Relaxed structures: ZnTe

In ZnTe, one Zn atom in 12 was replaced by Co or Pt. All runs used one cell of 24 atoms, in which the atoms and the lattice relaxed.

Co substituting for Zn in ZnTe (P6422), 1 in 12, spin-polarized, relaxed in r2SCAN:
{"group": "C222", "cell": {"a": 8.588, "b": 14.854, "c": 9.697}, "sites": [["Co", "2d", 0, 0, 0.5], ["Te", "2a", 0, 0, 0], ["Te", "2b", 0, 0.5, 0], ["Te", "4k", 0.25, 0.25, 0.001], ["Te", "8l", 0.1234, 0.1229, 0.3356], ["Te", "8l", 0.1239, 0.3743, 0.6666], ["Zn", "2c", 0, 0.5, 0.5], ["Zn", "4k", 0.25, 0.25, 0.4977], ["Zn", "8l", 0.1257, 0.1248, 0.8328], ["Zn", "8l", 0.1266, 0.3755, 0.1675]]}

Co substituting for Zn in ZnTe (P6422), 1 in 12, spin-polarized, relaxed in PBEsol:
{"group": "C222", "cell": {"a": 8.529, "b": 14.689, "c": 9.508}, "sites": [["Co", "2d", 0, 0, 0.5], ["Te", "2a", 0, 0, 0], ["Te", "2b", 0, 0.5, 0], ["Te", "4k", 0.25, 0.25, 0.002], ["Te", "8l", 0.1225, 0.1201, 0.3382], ["Te", "8l", 0.123, 0.3735, 0.6667], ["Zn", "2c", 0, 0.5, 0.5], ["Zn", "4k", 0.25, 0.25, 0.4952], ["Zn", "8l", 0.1255, 0.125, 0.8318], ["Zn", "8l", 0.1282, 0.3762, 0.1685]]}

Co substituting for Zn in ZnTe (P6422), 1 in 12, spin-polarized, relaxed in r2SCAN+rVV10:
{"group": "C222", "cell": {"a": 8.536, "b": 14.76, "c": 9.654}, "sites": [["Co", "2d", 0, 0, 0.5], ["Te", "2a", 0, 0, 0], ["Te", "2b", 0, 0.5, 0], ["Te", "4k", 0.25, 0.25, 0.0009], ["Te", "8l", 0.1235, 0.1229, 0.3356], ["Te", "8l", 0.1239, 0.3743, 0.6667], ["Zn", "2c", 0, 0.5, 0.5], ["Zn", "4k", 0.25, 0.25, 0.4978], ["Zn", "8l", 0.1256, 0.1248, 0.8328], ["Zn", "8l", 0.1267, 0.3755, 0.1675]]}

Pt substituting for Zn in ZnTe (P6422), 1 in 12, relaxed in r2SCAN:
{"group": "C222", "cell": {"a": 8.499, "b": 14.953, "c": 9.695}, "sites": [["Pt", "2a", 0, 0, 0], ["Te", "2c", 0, 0.5, 0.5], ["Te", "2d", 0, 0, 0.5], ["Te", "4k", 0.25, 0.25, 0.5112], ["Te", "8l", 0.1071, 0.1274, 0.8332], ["Te", "8l", 0.1252, 0.3755, 0.1656], ["Zn", "2b", 0, 0.5, 0], ["Zn", "4k", 0.25, 0.25, 0.9958], ["Zn", "8l", 0.1299, 0.3794, 0.6738], ["Zn", "8l", 0.1316, 0.1265, 0.3418]]}

Pt substituting for Zn in ZnTe (P6422), 1 in 12, relaxed in PBEsol:
{"group": "C222", "cell": {"a": 8.425, "b": 14.852, "c": 9.541}, "sites": [["Pt", "2a", 0, 0, 0], ["Te", "2c", 0, 0.5, 0.5], ["Te", "2d", 0, 0, 0.5], ["Te", "4k", 0.25, 0.25, 0.5137], ["Te", "8l", 0.1061, 0.1276, 0.833], ["Te", "8l", 0.1256, 0.3752, 0.1652], ["Zn", "2b", 0, 0.5, 0], ["Zn", "4k", 0.25, 0.25, 0.9945], ["Zn", "8l", 0.1307, 0.3805, 0.6752], ["Zn", "8l", 0.1326, 0.1268, 0.3435]]}

Pt substituting for Zn in ZnTe (P6422), 1 in 12, relaxed in r2SCAN+rVV10:
{"group": "C222", "cell": {"a": 8.444, "b": 14.865, "c": 9.65}, "sites": [["Pt", "2a", 0, 0, 0], ["Te", "2c", 0, 0.5, 0.5], ["Te", "2d", 0, 0, 0.5], ["Te", "4k", 0.25, 0.25, 0.5117], ["Te", "8l", 0.1069, 0.1277, 0.833], ["Te", "8l", 0.1255, 0.3755, 0.1655], ["Zn", "2b", 0, 0.5, 0], ["Zn", "4k", 0.25, 0.25, 0.9956], ["Zn", "8l", 0.1301, 0.3798, 0.6742], ["Zn", "8l", 0.1319, 0.1265, 0.3423]]}
